Relaxed structures: Co2HfGa2

A uniaxial stress strained Co2HfGa2 along [001]. Positive strain is tensile. Indices refer to the conventional cell of the ordered crystal (I4/mmm). The atoms and the rest of the lattice relaxed, so that the only stress is the imposed one.

Co2HfGa2 (I4/mmm), -1% uniaxial strain along [001], relaxed in PBEsol (VASP):
{"group": "I4/mmm", "cell": {"a": 3.847, "c": 9.543}, "sites": [["Co", "4d", 0, 0.5, 0.25], ["Ga", "4e", 0, 0, 0.3771], ["Hf", "2a", 0, 0, 0]]}

Co2HfGa2 (I4/mmm), +1% uniaxial strain along [001], relaxed in PBEsol (VASP):
{"group": "I4/mmm", "cell": {"a": 3.817, "c": 9.736}, "sites": [["Co", "4d", 0, 0.5, 0.25], ["Ga", "4e", 0, 0, 0.3785], ["Hf", "2a", 0, 0, 0]]}

Co2HfGa2 (I4/mmm), +2% uniaxial strain along [001], relaxed in PBEsol (VASP):
{"group": "I4/mmm", "cell": {"a": 3.802, "c": 9.832}, "sites": [["Co", "4d", 0, 0.5, 0.25], ["Ga", "4e", 0, 0, 0.3791], ["Hf", "2a", 0, 0, 0]]}

Co2HfGa2 (I4/mmm), +2% uniaxial strain along [001], other dimensions held, relaxed in PBEsol (VASP):
{"group": "I4/mmm", "cell": {"a": 3.832, "c": 9.832}, "sites": [["Co", "4d", 0, 0.5, 0.25], ["Ga", "4e", 0, 0, 0.3784], ["Hf", "2a", 0, 0, 0]]}
